Relaxed structures: TiNiZn5

Biaxial strain was applied to TiNiZn5 in the (001) plane. Positive strain is tensile. Indices refer to the conventional cell of the ordered crystal (P4/mmm). The atoms and the rest of the lattice relaxed, so that the only stress is the imposed one.

TiNiZn5 (P4/mmm), unstable to distortion according to a learned potential, relaxed in r2SCAN (VASP):
{"group": "P4/mmm", "cell": {"a": 4.082, "c": 6.104}, "sites": [["Ni", "1b", 0, 0, 0.5], ["Ti", "1a", 0, 0, 0], ["Zn", "1c", 0.5, 0.5, 0], ["Zn", "4i", 0, 0.5, 0.2879]]}

TiNiZn5 (P4/mmm), unstable to distortion according to a learned potential, relaxed in PBEsol (VASP):
{"group": "P4/mmm", "cell": {"a": 4.06, "c": 6.075}, "sites": [["Ni", "1b", 0, 0, 0.5], ["Ti", "1a", 0, 0, 0], ["Zn", "1c", 0.5, 0.5, 0], ["Zn", "4i", 0, 0.5, 0.287]]}

TiNiZn5 (P4/mmm), +0.8% biaxial strain in the (001) plane, relaxed in r2SCAN (VASP):
{"group": "P4/mmm", "cell": {"a": 4.114, "c": 6.029}, "sites": [["Ni", "1b", 0, 0, 0.5], ["Ti", "1a", 0, 0, 0], ["Zn", "1c", 0.5, 0.5, 0], ["Zn", "4i", 0, 0.5, 0.287]]}

TiNiZn5 (P4/mmm), +0.8% biaxial strain in the (001) plane, relaxed in PBEsol (VASP):
{"group": "P4/mmm", "cell": {"a": 4.092, "c": 6.005}, "sites": [["Ni", "1b", 0, 0, 0.5], ["Ti", "1a", 0, 0, 0], ["Zn", "1c", 0.5, 0.5, 0], ["Zn", "4i", 0, 0.5, 0.2863]]}

TiNiZn5 (P4/mmm), +1.6% biaxial strain in the (001) plane, relaxed in r2SCAN (VASP):
{"group": "P4/mmm", "cell": {"a": 4.147, "c": 5.96}, "sites": [["Ni", "1b", 0, 0, 0.5], ["Ti", "1a", 0, 0, 0], ["Zn", "1c", 0.5, 0.5, 0], ["Zn", "4i", 0, 0.5, 0.2863]]}

TiNiZn5 (P4/mmm), +1.6% biaxial strain in the (001) plane, relaxed in PBEsol (VASP):
{"group": "P4/mmm", "cell": {"a": 4.125, "c": 5.938}, "sites": [["Ni", "1b", 0, 0, 0.5], ["Ti", "1a", 0, 0, 0], ["Zn", "1c", 0.5, 0.5, 0], ["Zn", "4i", 0, 0.5, 0.2854]]}

TiNiZn5 (P4/mmm), +2.4% biaxial strain in the (001) plane, relaxed in r2SCAN (VASP):
{"group": "P4/mmm", "cell": {"a": 4.18, "c": 5.899}, "sites": [["Ni", "1b", 0, 0, 0.5], ["Ti", "1a", 0, 0, 0], ["Zn", "1c", 0.5, 0.5, 0], ["Zn", "4i", 0, 0.5, 0.2856]]}

TiNiZn5 (P4/mmm), +2.4% biaxial strain in the (001) plane, relaxed in PBEsol (VASP):
{"group": "P4/mmm", "cell": {"a": 4.157, "c": 5.875}, "sites": [["Ni", "1b", 0, 0, 0.5], ["Ti", "1a", 0, 0, 0], ["Zn", "1c", 0.5, 0.5, 0], ["Zn", "4i", 0, 0.5, 0.2847]]}

TiNiZn5 (P4/mmm), +2.4% biaxial strain in the (001) plane, other dimensions held, relaxed in r2SCAN (VASP):
{"group": "P4/mmm", "cell": {"a": 4.18, "c": 6.104}, "sites": [["Ni", "1b", 0, 0, 0.5], ["Ti", "1a", 0, 0, 0], ["Zn", "1c", 0.5, 0.5, 0], ["Zn", "4i", 0, 0.5, 0.2879]]}

TiNiZn5 (P4/mmm), +2.4% biaxial strain in the (001) plane, other dimensions held, relaxed in PBEsol (VASP):
{"group": "P4/mmm", "cell": {"a": 4.157, "c": 6.076}, "sites": [["Ni", "1b", 0, 0, 0.5], ["Ti", "1a", 0, 0, 0], ["Zn", "1c", 0.5, 0.5, 0], ["Zn", "4i", 0, 0.5, 0.2868]]}
